Tetragonal CoIr2NiSi2 from first principles

This crystal was derived from Ir3NiSi2 (P-4m2) by replacing 33.3% of the Ir by Co in an ordered pattern.

We optimised the atoms and lattice with plane-wave r2SCAN, keeping the symmetry. For comparison we relaxed it with PBEsol and the machine-learned potential PET-OMat-S.

Computing times, on virtual CPUs of a shared AMD EPYC server
Method | k-points | One run
r2SCAN | 6×6×6 | 81 s on 1 CPU
PBEsol | 6×6×6 | 42 s on 1 CPU
r2SCAN+rVV10 | 6×6×6 | 72 s on 1 CPU
PET-OMat-S | n/a | under 1 s on 1 CPU
One run is the wall time to compute the 12-atom cell from scratch, at fixed geometry with those k-points, plus any analysis of its bands, orbitals and charges, which differs between methods.

The properties listed below are for a state with no moment on Co or Ni. The density of states is a broadened average over interpolated bands, and can be 20% or more from the value at the Fermi level itself.

Property | r2SCAN | PBEsol | PET-OMat-S
Formation energy (eV/atom) | −0.391 | −0.409 | −0.401
Volume per atom (Å³) | 13.52 | 13.41 | 13.89
Bulk modulus (GPa) | n/a | 230 | 202
Density of states within 0.4 eV of E_F (states/eV per atom) | 0.72 | 0.80 | n/a
Shear modulus (GPa) | n/a | 70 | 57
Debye temperature from elasticity (K) | n/a | 347 | 315

It has no band gap in r2SCAN, and the states at the Fermi level are mainly Co d and Ir d.

At 0 K, r2SCAN finds no imaginary vibration at the zone centre. Its r2SCAN energy of mixing from Ir3NiSi2 and Co3NiSi2 in the P-4m2 structure is +20 meV/atom.

data_CoIr2NiSi2
_symmetry_space_group_name_H-M 'I-4'
_symmetry_Int_Tables_number 82
_cell_length_a 5.454
_cell_length_b 5.454
_cell_length_c 10.909
_cell_angle_alpha 90
_cell_angle_beta 90
_cell_angle_gamma 90
loop_
_atom_site_label
_atom_site_fract_x
_atom_site_fract_y
_atom_site_fract_z
Si1 0.2524 0.257 0.3733
Ni1 0 0 0.2493
Co1 0 0.5 0.25
Ir1 0.5 0 0.25
Ir2 0 0.5 0.0037
Co2 0 0 0
Ir3 0 0 0.5